Magnetic moments of SrCoCrF7 (C2)

The starting structure is that of BaCuFeF7 (C2), with Cu replaced by Co, Ba replaced by Sr, and Fe replaced by Cr.

Method
VASP relaxed the atoms and the lattice in PBE+U, with PBE PAW potentials (F, Cr_pv, Co, Sr_sv), a 520 eV cutoff, Gaussian smearing of 0.05 eV, U = 3.7 eV on Cr d, U = 3.32 eV on Co d and 3×3×5 k-points along the computed cell's own vectors. r2SCAN was run once at that geometry, with no U, from the same starting spins. Its potential for Cr has the 3p shell in the core. The spins are collinear and spin–orbit coupling is left out, so no moment has an orbital part. An atom's moment is the part within a sphere round it, so the atoms' moments needn't add up to the cell's. In a test, such moments on V to Ni lay typically 0.2 to 0.4 μB from measured ordered moments. In a test, a search of spin orders like the one below ended with antiparallel spins for three in four known antiferromagnets, and with parallel ones for seven in eight ferromagnets.

Computing times, on virtual CPUs of a shared Intel Xeon server
Method | k-points | Work | Runs | Total CPU time
PBE+U (VASP) | 3×3×5 | 1 cell of 20 atoms, relaxed | 7 | 7 h
r2SCAN (VASP) | 3×3×5 | 1 cell of 20 atoms, fixed geometry | 1 | 1.9 h
A total includes any relaxation, mostly from another method's geometry, and further runs for band edges, spin states, other properties or references, whose cells and meshes can differ.

The PBE+U formation energy is against the pure elements, each relaxed by the same method but with no U on Cr or Co. It includes the fitted corrections of Wang et al. (2021) that the Materials Project uses: −0.462 eV for each F, −1.999 eV for each Cr and −1.638 eV for each Co. In a test on known compounds, such values lay typically 0.05 eV per atom from measured enthalpies, and over 0.18 in one case of ten. It doesn't show whether the crystal is stable against other compounds.

Structure
The crystal is monoclinic (C2). Its 20-atom cell in fractional coordinates:
a, b, c = 7.415, 7.415, 5.471 Å; α, β, γ = 110.52°, 110.52°, 85.39°
F 0.6644 0.5759 0.2728
F 0.4241 0.3356 0.7272
F 0.3221 0.4196 0.2216
F 0.5804 0.6779 0.7784
F 0.0466 0.46 0.4821
F 0.54 0.9534 0.5179
F 0.9514 0.5131 0.9958
F 0.4869 0.0486 0.0042
F 0.8243 0.9317 0.2512
F 0.0683 0.1757 0.7488
F 0.1817 0.0844 0.2336
F 0.9156 0.8183 0.7664
F 0.1971 0.8029 0.5
F 0.8069 0.1931 0
Cr 0.0737 0.3009 0.1242
Cr 0.6991 0.9263 0.8758
Co 0.9216 0.7025 0.3716
Co 0.2975 0.0784 0.6284
Sr 0.6568 0.3432 0.5
Sr 0.3417 0.6583 0

Spin moments in μB, in the same order of atoms:
PBE+U: 0.03 −0.03 0.00 0.00 0.02 −0.02 0.02 −0.02 0.02 −0.02 −0.02 0.02 0.00 0.00 2.91 −2.91 2.79 −2.79 0.00 0.00
r2SCAN: 0.04 −0.04 0.01 −0.01 0.04 −0.04 0.03 −0.03 0.02 −0.02 −0.02 0.02 0.00 0.00 2.86 −2.86 2.76 −2.76 0.00 0.00

Results
Net spin moment of the 20-atom cell: PBE+U gives 0.00 μB, r2SCAN gives 0.00 μB
Formation energy: PBE+U gives −3.181 eV/atom
Volume: PBE+U gives 13.18 Å³ per atom

In PBE+U the state given has antiparallel spins that cancel, and a gap at the computed k-points. Its spins started with sizes of 4 μB on Cr and 4 μB on Co. The crystal was first relaxed from a start with parallel spins, and two other patterns of signs were then tried at that geometry. The lower lay 7 meV per atom of Co or Cr below the first state, so it was relaxed in its turn and is the one given. The first had parallel spins, with a net moment of 12.00 μB for this cell. So small a difference leaves the true order open. The relaxation kept the symmetry of the atoms and their starting spins. Any distortions of under 0.02 Å were then averaged out.